Relaxed structures: La5Pd2Au

One point defect at a time was put into La5Pd2Au: La vacancy (12-fold site); Au vacancy; Pd-on-Au antisite. The perfect cell has 32 atoms. Its lattice was held, and the atoms relaxed.

A neutral La vacancy (12-fold site) in La5Pd2Au (I4/mcm), 32-atom cell, relaxed in r2SCAN:
31
Lattice="0 8.3094 0 8.3094 0 0 0 0 -12.9891" pbc="T T T"
Pd 5.274 1.119 -12.935
La 3.633 4.456 -12.545
La 0.301 7.787 -12.545
La 7.012 2.858 -11.174
La 2.91 1.388 -11.088
La 5.543 7.064 -11.088
Au 8.27 0.168 -9.607
Au 4.323 4.116 -9.607
La 2.65 6.804 -8.7
La 1.408 2.842 -8.48
La 6.997 5.562 -8.48
La 5.452 1.297 -8.416
Pd 3.061 1.056 -6.61
Pd 7.244 3.089 -6.612
Pd 1.079 5.234 -6.555
Pd 5.211 7.216 -6.61
La 4.103 4.264 -6.387
La 0.109 8.258 -6.387
La 5.466 1.312 -4.773
La 1.245 2.768 -4.676
La 6.923 5.4 -4.676
La 2.856 7.011 -4.608
Au 4.124 4.16 -3.243
Au 0.006 8.279 -3.243
La 1.335 5.49 -2.061
La 2.816 1.474 -1.851
La 5.629 6.97 -1.851
La 6.868 2.713 -1.763
Pd 3.184 7.338 -0.148
Pd 1.024 3.082 -0.02
Pd 7.237 5.179 -0.02

A neutral La vacancy (12-fold site) in La5Pd2Au (I4/mcm), 32-atom cell, relaxed in PBEsol:
31
Lattice="0 8.1685 0 8.1685 0 0 0 0 -12.7434" pbc="T T T"
Pd 5.169 1.084 -12.71
Pd 0.993 3.029 -12.722
Pd 7.113 5.077 -12.722
La 3.626 4.341 -12.347
La 0.257 7.71 -12.347
La 2.827 1.34 -10.873
La 6.867 2.783 -10.915
La 5.424 6.911 -10.873
Au 8.135 0.173 -9.421
Au 4.257 4.05 -9.421
La 2.606 6.69 -8.507
La 1.414 2.83 -8.368
La 6.914 5.498 -8.368
La 5.35 1.265 -8.277
Pd 3.012 1.004 -6.5
Pd 7.141 3.056 -6.504
Pd 5.089 7.096 -6.5
Pd 1.058 5.142 -6.445
La 0.073 0.017 -6.244
La 4.101 4.158 -6.244
La 5.368 1.284 -4.625
La 1.272 2.746 -4.588
La 6.83 5.357 -4.588
La 2.786 6.871 -4.506
Au 4.066 4.088 -3.149
Au 0.003 8.15 -3.149
La 1.305 5.39 -1.995
La 2.732 1.437 -1.847
La 6.766 2.681 -1.755
La 5.521 6.817 -1.847
Pd 3.127 7.211 -0.165

A neutral Au vacancy in La5Pd2Au (I4/mcm), 32-atom cell, relaxed in r2SCAN:
{"group": "P422", "cell": {"a": 8.309, "c": 12.989}, "sites": [["Au", "1a", 0, 0, 0], ["Au", "1c", 0.5, 0.5, 0], ["Au", "1d", 0.5, 0.5, 0.5], ["La", "2g", 0, 0, 0.3357], ["La", "2h", 0.5, 0.5, 0.2212], ["La", "8p", 0.1475, 0.3224, 0.8893], ["La", "8p", 0.1739, 0.3552, 0.6031], ["Pd", "8p", 0.1303, 0.3648, 0.2551]]}

A neutral Au vacancy in La5Pd2Au (I4/mcm), 32-atom cell, relaxed in PBEsol:
{"group": "P422", "cell": {"a": 8.168, "c": 12.743}, "sites": [["Au", "1a", 0, 0, 0], ["Au", "1c", 0.5, 0.5, 0], ["Au", "1d", 0.5, 0.5, 0.5], ["La", "2g", 0, 0, 0.328], ["La", "2h", 0.5, 0.5, 0.2265], ["La", "8p", 0.1504, 0.3232, 0.8913], ["La", "8p", 0.1729, 0.3495, 0.6001], ["Pd", "8p", 0.1274, 0.3695, 0.255]]}

A neutral Pd-on-Au antisite in La5Pd2Au (I4/mcm), 32-atom cell, relaxed in r2SCAN:
{"group": "P422", "cell": {"a": 8.309, "c": 12.989}, "sites": [["Au", "1a", 0, 0, 0], ["Au", "1c", 0.5, 0.5, 0], ["Au", "1d", 0.5, 0.5, 0.5], ["La", "2g", 0, 0, 0.289], ["La", "2h", 0.5, 0.5, 0.227], ["La", "8p", 0.1515, 0.3291, 0.8949], ["La", "8p", 0.1685, 0.3473, 0.6029], ["Pd", "1b", 0, 0, 0.5], ["Pd", "8p", 0.1302, 0.3713, 0.2506]]}

A neutral Pd-on-Au antisite in La5Pd2Au (I4/mcm), 32-atom cell, relaxed in PBEsol:
{"group": "P422", "cell": {"a": 8.168, "c": 12.743}, "sites": [["Au", "1a", 0, 0, 0], ["Au", "1c", 0.5, 0.5, 0], ["Au", "1d", 0.5, 0.5, 0.5], ["La", "2g", 0, 0, 0.2828], ["La", "2h", 0.5, 0.5, 0.2329], ["La", "8p", 0.1548, 0.3298, 0.8966], ["La", "8p", 0.1678, 0.3433, 0.6012], ["Pd", "1b", 0, 0, 0.5], ["Pd", "8p", 0.1277, 0.3738, 0.2506]]}
